Relaxed structures: GeSi3

A uniaxial stress strained GeSi3 along [100]. Positive strain is tensile. Indices refer to the conventional cell of the ordered crystal (Pmma). On the cubic axes of the simpler crystal in which Si and Ge aren't told apart, [100] is of the type <110>. The atoms and the rest of the lattice relaxed, so that the only stress is the imposed one.

GeSi3 (Pmma), relaxed in r2SCAN (VASP):
{"group": "Pmma", "cell": {"a": 3.886, "b": 3.888, "c": 10.969}, "sites": [["Ge", "2f", 0.25, 0.5, 0.9336], ["Si", "2e", 0.25, 0, 0.3156], ["Si", "2e", 0.25, 0, 0.8068], ["Si", "2f", 0.25, 0.5, 0.4385]]}

GeSi3 (Pmma), relaxed in PBEsol (Quantum ESPRESSO):
{"group": "Pmma", "cell": {"a": 3.882, "b": 3.885, "c": 10.946}, "sites": [["Ge", "2f", 0.25, 0.5, 0.9334], ["Si", "2e", 0.25, 0, 0.3158], ["Si", "2e", 0.25, 0, 0.8066], ["Si", "2f", 0.25, 0.5, 0.4386]]}

GeSi3 (Pmma), relaxed in LDA (GPAW):
{"group": "Pmma", "cell": {"a": 3.863, "b": 3.867, "c": 10.892}, "sites": [["Ge", "2f", 0.25, 0.5, 0.9337], ["Si", "2e", 0.25, 0, 0.3157], ["Si", "2e", 0.25, 0, 0.8067], ["Si", "2f", 0.25, 0.5, 0.4385]]}

GeSi3 (Pmma), -1% uniaxial strain along [100], relaxed in r2SCAN (VASP):
{"group": "Pmma", "cell": {"a": 3.847, "b": 3.89, "c": 11.006}, "sites": [["Ge", "2f", 0.25, 0.5, 0.9332], ["Si", "2e", 0.25, 0, 0.3159], ["Si", "2e", 0.25, 0, 0.8072], ["Si", "2f", 0.25, 0.5, 0.4382]]}

GeSi3 (Pmma), -1% uniaxial strain along [100], relaxed in PBEsol (Quantum ESPRESSO):
{"group": "Pmma", "cell": {"a": 3.844, "b": 3.887, "c": 10.987}, "sites": [["Ge", "2f", 0.25, 0.5, 0.9331], ["Si", "2e", 0.25, 0, 0.3161], ["Si", "2e", 0.25, 0, 0.807], ["Si", "2f", 0.25, 0.5, 0.4382]]}

GeSi3 (Pmma), -1% uniaxial strain along [100], relaxed in LDA (GPAW):
{"group": "Pmma", "cell": {"a": 3.824, "b": 3.869, "c": 10.932}, "sites": [["Ge", "2f", 0.25, 0.5, 0.9333], ["Si", "2e", 0.25, 0, 0.316], ["Si", "2e", 0.25, 0, 0.8071], ["Si", "2f", 0.25, 0.5, 0.4382]]}

GeSi3 (Pmma), +1% uniaxial strain along [100], relaxed in r2SCAN (VASP):
{"group": "Pmma", "cell": {"a": 3.924, "b": 3.887, "c": 10.93}, "sites": [["Ge", "2f", 0.25, 0.5, 0.9339], ["Si", "2e", 0.25, 0, 0.3153], ["Si", "2e", 0.25, 0, 0.8064], ["Si", "2f", 0.25, 0.5, 0.4389]]}

GeSi3 (Pmma), +1% uniaxial strain along [100], relaxed in PBEsol (Quantum ESPRESSO):
{"group": "Pmma", "cell": {"a": 3.921, "b": 3.883, "c": 10.905}, "sites": [["Ge", "2f", 0.25, 0.5, 0.9338], ["Si", "2e", 0.25, 0, 0.3155], ["Si", "2e", 0.25, 0, 0.8062], ["Si", "2f", 0.25, 0.5, 0.4389]]}

GeSi3 (Pmma), +1% uniaxial strain along [100], relaxed in LDA (GPAW):
{"group": "Pmma", "cell": {"a": 3.901, "b": 3.865, "c": 10.85}, "sites": [["Ge", "2f", 0.25, 0.5, 0.934], ["Si", "2e", 0.25, 0, 0.3154], ["Si", "2e", 0.25, 0, 0.8063], ["Si", "2f", 0.25, 0.5, 0.4389]]}

GeSi3 (Pmma), +2% uniaxial strain along [100], relaxed in r2SCAN (VASP):
{"group": "Pmma", "cell": {"a": 3.963, "b": 3.885, "c": 10.891}, "sites": [["Ge", "2f", 0.25, 0.5, 0.9342], ["Si", "2e", 0.25, 0, 0.315], ["Si", "2e", 0.25, 0, 0.8061], ["Si", "2f", 0.25, 0.5, 0.4392]]}

GeSi3 (Pmma), +2% uniaxial strain along [100], relaxed in PBEsol (Quantum ESPRESSO):
{"group": "Pmma", "cell": {"a": 3.96, "b": 3.882, "c": 10.863}, "sites": [["Ge", "2f", 0.25, 0.5, 0.9341], ["Si", "2e", 0.25, 0, 0.3152], ["Si", "2e", 0.25, 0, 0.8058], ["Si", "2f", 0.25, 0.5, 0.4393]]}

GeSi3 (Pmma), +2% uniaxial strain along [100], relaxed in LDA (GPAW):
{"group": "Pmma", "cell": {"a": 3.94, "b": 3.863, "c": 10.807}, "sites": [["Ge", "2f", 0.25, 0.5, 0.9344], ["Si", "2e", 0.25, 0, 0.315], ["Si", "2e", 0.25, 0, 0.8059], ["Si", "2f", 0.25, 0.5, 0.4392]]}

GeSi3 (Pmma), +2% uniaxial strain along [100], other dimensions held, relaxed in r2SCAN (VASP):
{"group": "Pmma", "cell": {"a": 3.963, "b": 3.888, "c": 10.969}, "sites": [["Ge", "2f", 0.25, 0.5, 0.9342], ["Si", "2e", 0.25, 0, 0.3151], ["Si", "2e", 0.25, 0, 0.8062], ["Si", "2f", 0.25, 0.5, 0.4391]]}

GeSi3 (Pmma), +2% uniaxial strain along [100], other dimensions held, relaxed in PBEsol (Quantum ESPRESSO):
{"group": "Pmma", "cell": {"a": 3.96, "b": 3.885, "c": 10.947}, "sites": [["Ge", "2f", 0.25, 0.5, 0.9341], ["Si", "2e", 0.25, 0, 0.3152], ["Si", "2e", 0.25, 0, 0.8058], ["Si", "2f", 0.25, 0.5, 0.4392]]}

GeSi3 (Pmma), +2% uniaxial strain along [100], other dimensions held, relaxed in LDA (GPAW):
{"group": "Pmma", "cell": {"a": 3.94, "b": 3.867, "c": 10.892}, "sites": [["Ge", "2f", 0.25, 0.5, 0.9343], ["Si", "2e", 0.25, 0, 0.3151], ["Si", "2e", 0.25, 0, 0.806], ["Si", "2f", 0.25, 0.5, 0.4392]]}
